Orthorhombic La2CrCo2Ga5 from first principles

The starting structure is that of Ce2Co3Ge5 (Ima2), with the Co on one of its sites replaced by Cr, Ge replaced by Ga, and Ce replaced by La.

VASP relaxed the atoms and the lattice in PBE, with PBE PAW potentials (Cr_pv, Co, Ga_d, La), a 520 eV cutoff, Gaussian smearing of 0.1 eV and 5×5×5 k-points along the computed cell's own vectors. The spins are collinear and spin–orbit coupling is left out, so no moment has an orbital part. An atom's moment is the part within a sphere round it, so the atoms' moments needn't add up to the cell's. In a test, such moments on V to Ni lay typically 0.2 to 0.4 μB from measured ordered moments. In a test, a search of spin orders like the one below ended with antiparallel spins for three in four known antiferromagnets, and with parallel ones for seven in eight ferromagnets.

Computing times, on virtual CPUs of a shared server
Method | k-points | Work | Runs | Total CPU time
PBE (VASP) | 5×5×5 | 1 cell of 20 atoms, relaxed | 9 | 21 h
A total includes any relaxation, mostly from another method's geometry, and further runs for band edges, spin states, other properties or references, whose cells and meshes can differ.

The PBE formation energy is against the pure elements, each relaxed by the same method, and has no fitted corrections. In a test on known compounds, such values lay typically 0.05 eV per atom from measured enthalpies, and over 0.18 in one case of ten. It doesn't show whether the crystal is stable against other compounds.

Property | Method and value
Net spin moment of the 20-atom cell | PBE gives 0.00 μB
Formation energy | PBE gives −0.397 eV/atom
Volume | PBE gives 18.65 Å³ per atom

In PBE the state given has antiparallel spins that cancel, and no gap or one of under 0.1 eV. Its spins started with sizes of 3 μB on Cr. The crystal was first relaxed from a start with parallel spins, and one other pattern of signs was then tried at that geometry. That lay 155 meV per atom of Cr below the first state, so it was relaxed in its turn and is the one given. The first had antiparallel spins that don't cancel, with a net moment of 5.95 μB for this cell. An order that wasn't tried may lie lower. The relaxation kept the symmetry of the atoms and their starting spins. Any distortions of under 0.02 Å were then averaged out. The crystal started in the space group Ima2 and ended in Ibam. That change may belong to this one state at 0 K, and need not be seen in a sample.

The crystal is orthorhombic (Ibam). Its 20-atom cell in extended XYZ format, in Å:
20
Lattice="-2.8595 6.3891 5.1046 2.8595 -6.3891 5.1046 2.8595 6.3891 -5.1046" pbc="T T T"
Cr 0 6.389 2.552
Cr 0 0 7.656
Co 1.43 -1.828 1.656
Co 1.43 1.828 3.448
Co 1.43 4.561 -1.656
Co 4.289 1.828 1.656
Ga 2.859 0 2.552
Ga 0 0 2.552
Ga 0 9.129 2.552
Ga 0 3.649 2.552
Ga 2.859 3.649 2.552
Ga 0 2.74 7.656
Ga -1.43 5.123 4.399
Ga 1.43 1.266 5.809
Ga 1.43 5.123 0.705
Ga 4.289 1.266 -0.705
La 1.43 8.143 -0.291
La 1.43 4.635 5.395
La 1.43 1.754 0.29
La 1.43 -1.754 4.814

Spin moments in μB, in the same order of atoms:
PBE: 3.10 −3.10 0.00 0.00 0.00 0.00 0.01 −0.01 −0.02 −0.02 0.02 0.02 0.00 0.00 0.00 0.00 0.00 0.00 0.00 0.00